Relaxed structures: WO3

In WO3, one O atom in 18 (next to 1 W) was replaced by N or Se. All runs used one cell of 24 atoms, in which the atoms and the lattice relaxed.

WO3 (P63cm), relaxed in HSE06 (VASP):
{"group": "P6_3cm", "cell": {"a": 7.381, "c": 7.656}, "sites": [["O", "6c", 0, 0.497, 0.2315], ["O", "12d", 0.2092, 0.4258, 0.479], ["W", "6c", 0, 0.4721, 0.0006]]}

WO3 (P63cm), relaxed in PBEsol (VASP):
{"group": "P6_3cm", "cell": {"a": 7.398, "c": 7.674}, "sites": [["O", "6c", 0, 0.4979, 0.2327], ["O", "12d", 0.2091, 0.4268, 0.4793], ["W", "6c", 0, 0.4763, 0.9988]]}

WO3 (P63cm), relaxed in r2SCAN (VASP):
{"group": "P6_3cm", "cell": {"a": 7.407, "c": 7.676}, "sites": [["O", "6c", 0, 0.4973, 0.2322], ["O", "12d", 0.2085, 0.4255, 0.4791], ["W", "6c", 0, 0.4728, 0.9996]]}

N substituting for O (next to 1 W) in WO3 (P63cm), 1 in 18, spin-polarized, relaxed in HSE06 (VASP):
24
Lattice="7.3504 0 -0.0048 -3.6752 6.4465 0.0024 -0.0049 0 7.693" pbc="T T T"
W 5.59 3.028 0.011
W 1.915 3.419 0.013
N 3.563 0 1.79
O -1.822 3.216 1.782
O 1.853 3.23 1.779
O 2.376 1.362 3.722
O 5.046 1.392 3.657
O -0.012 2.757 3.677
O 3.663 3.689 3.675
O -1.299 5.085 3.724
O 1.371 5.054 3.659
W 3.93 0 3.829
W 1.769 3.039 3.859
W -1.906 3.408 3.861
O 3.704 0 5.615
O 1.823 3.235 5.624
O 5.498 3.212 5.622
O 2.313 1.418 7.52
O 0.015 2.749 7.526
O 3.69 3.697 7.524
O -1.362 5.029 7.522
W 3.412 0 7.629
O 4.964 1.353 7.563
O 1.288 5.094 7.566

N substituting for O (next to 1 W) in WO3 (P63cm), 1 in 18, spin-polarized, relaxed in PBEsol (VASP):
24
Lattice="7.3867 0 -0.003 -3.6934 6.4478 0.0015 -0.0031 0 7.6958" pbc="T T T"
N 3.595 0 1.801
O -1.835 3.217 1.792
O 1.858 3.231 1.791
O 2.398 1.361 3.712
O 5.069 1.403 3.664
O -0.015 2.759 3.685
O 3.678 3.689 3.683
O 1.375 5.045 3.665
O -1.296 5.087 3.714
W 3.915 0 3.819
W 1.785 3.066 3.838
W -1.908 3.381 3.84
O 3.696 0 5.621
O 1.838 3.236 5.636
O 5.531 3.212 5.634
O 2.329 1.428 7.536
O 0.02 2.751 7.532
O 3.714 3.696 7.53
O -1.364 5.02 7.537
O 4.979 1.353 7.565
O 1.286 5.094 7.567
W 3.482 0 7.658
W 5.61 3.065 7.686
W 1.917 3.383 7.687

N substituting for O (next to 1 W) in WO3 (P63cm), 1 in 18, spin-polarized, relaxed in r2SCAN (VASP):
24
Lattice="7.3825 0 -0.0045 -3.6913 6.462 0.0022 -0.0046 0 7.7081" pbc="T T T"
W 5.614 3.047 0.005
W 1.923 3.415 0.008
N 3.554 0 1.796
O 1.867 3.211 1.79
O -1.825 3.251 1.792
O 5.069 1.401 3.639
O 1.378 5.061 3.641
O -0.016 2.76 3.689
O 3.675 3.702 3.686
W 3.939 0 3.822
O 2.389 1.361 3.75
O -1.302 5.101 3.753
W 1.778 3.055 3.861
W -1.913 3.407 3.863
O 3.749 0 5.628
O 5.517 3.194 5.64
O 1.825 3.268 5.643
O 2.323 1.425 7.513
O 0.018 2.752 7.544
O 3.709 3.71 7.542
O -1.369 5.037 7.515
W 3.441 0 7.64
O 4.982 1.353 7.601
O 1.29 5.109 7.603

Se substituting for O (next to 1 W) in WO3 (P63cm), 1 in 18, relaxed in HSE06 (VASP):
24
Lattice="7.2675 0 0.0199 -3.6338 6.5118 -0.01 0.0204 0 7.7446" pbc="T T T"
O 4.963 1.378 0.141
O 1.33 5.133 0.131
Se 2.478 0 1.833
O 1.893 2.962 1.769
O -1.741 3.55 1.759
O 4.994 1.374 3.482
O 1.36 5.138 3.472
O 0.025 2.8 3.66
O 3.659 3.711 3.67
W 3.924 0 3.815
W -1.766 3.386 3.94
W 1.868 3.126 3.95
O 2.382 1.451 4.167
O -1.251 5.061 4.157
O 3.957 0 5.684
O 5.378 2.947 5.672
O 1.745 3.565 5.662
O 2.371 1.445 7.266
O -1.263 5.067 7.256
W 3.915 0 7.551
O 0.011 2.779 7.553
O 3.645 3.732 7.563
W 1.826 3.069 7.744
W -1.808 3.443 7.734

Se substituting for O (next to 1 W) in WO3 (P63cm), 1 in 18, relaxed in PBEsol (VASP):
24
Lattice="7.3117 0 0.0134 -3.6559 6.4627 -0.0067 0.0139 0 7.6625" pbc="T T T"
O 4.972 1.388 0.2
O 1.316 5.074 0.193
Se 2.401 0 1.805
O 1.925 2.888 1.773
O -1.731 3.575 1.766
O 5.001 1.385 3.39
O 1.345 5.077 3.383
O 0.029 2.749 3.635
O 3.685 3.713 3.641
W 3.905 0 3.751
W 1.888 3.129 3.868
W -1.767 3.333 3.861
O 2.427 1.434 4.137
O -1.229 5.029 4.131
O 4.052 0 5.621
O 5.401 2.898 5.625
O 1.745 3.565 5.618
O -1.255 5.037 7.15
O 2.401 1.425 7.157
W 3.896 0 7.486
O 0.004 2.735 7.491
O 3.66 3.727 7.497
W 1.825 3.073 7.63
W -1.83 3.39 7.624

Se substituting for O (next to 1 W) in WO3 (P63cm), 1 in 18, relaxed in r2SCAN (VASP):
24
Lattice="7.2959 0 0.0186 -3.648 6.5016 -0.0093 0.0192 0 7.7051" pbc="T T T"
O 4.967 1.385 0.191
O 1.319 5.117 0.182
Se 2.428 0 1.823
O 1.917 2.928 1.772
O -1.731 3.574 1.763
O 4.999 1.381 3.413
O 1.351 5.12 3.404
O 0.029 2.772 3.646
O 3.677 3.73 3.656
W 3.92 0 3.778
W 1.883 3.139 3.919
W -1.765 3.363 3.909
O 2.409 1.455 4.183
O -1.239 5.047 4.174
O 1.736 3.608 5.643
O 4.043 0 5.653
O 5.383 2.894 5.652
O 2.391 1.445 7.187
O -1.257 5.056 7.178
W 3.91 0 7.522
O 0.009 2.754 7.52
O 3.657 3.748 7.529
W 1.831 3.078 7.69
W -1.817 3.424 7.68
